Relaxed structures: MnFe2Co

A uniaxial stress strained MnFe2Co along [11-20]. Positive strain is tensile. The atoms and the rest of the lattice relaxed, so that the only stress is the imposed one.

MnFe2Co (R-3m), -2% uniaxial strain along [11-20], spin-polarized, relaxed in PBE (Quantum ESPRESSO) (doubtful):
{"group": "C2/m", "cell": {"a": 4.355, "b": 2.444, "c": 8.283, "beta": 99.43}, "sites": [["Co", "2a", 0, 0, 0], ["Fe", "4i", 0.2496, 0, 0.7486], ["Mn", "2d", 0, 0.5, 0.5]]}

MnFe2Co (R-3m), -1% uniaxial strain along [11-20], spin-polarized, relaxed in PBE (Quantum ESPRESSO) (doubtful):
{"group": "C2/m", "cell": {"a": 4.337, "b": 2.469, "c": 8.277, "beta": 99.71}, "sites": [["Co", "2a", 0, 0, 0], ["Fe", "4i", 0.2496, 0, 0.7488], ["Mn", "2d", 0, 0.5, 0.5]]}

MnFe2Co (R-3m), +1% uniaxial strain along [11-20], spin-polarized, relaxed in PBE (Quantum ESPRESSO) (doubtful):
{"group": "C2/m", "cell": {"a": 4.301, "b": 2.519, "c": 8.279, "beta": 100.34}, "sites": [["Co", "2a", 0, 0, 0], ["Fe", "4i", 0.2497, 0, 0.7489], ["Mn", "2d", 0, 0.5, 0.5]]}

MnFe2Co (R-3m), +2% uniaxial strain along [11-20], spin-polarized, relaxed in PBE (Quantum ESPRESSO) (doubtful):
{"group": "C2/m", "cell": {"a": 4.281, "b": 2.544, "c": 8.283, "beta": 100.7}, "sites": [["Co", "2a", 0, 0, 0], ["Fe", "4i", 0.25, 0.5, 0.251], ["Mn", "2d", 0, 0.5, 0.5]]}

MnFe2Co (R-3m), +2% uniaxial strain along [11-20], other dimensions held, spin-polarized, relaxed in PBE (Quantum ESPRESSO) (doubtful):
{"group": "C2/m", "cell": {"a": 4.319, "b": 2.544, "c": 8.277, "beta": 100.02}, "sites": [["Co", "2a", 0, 0, 0], ["Fe", "4i", 0.2492, 0, 0.7492], ["Mn", "2d", 0, 0.5, 0.5]]}
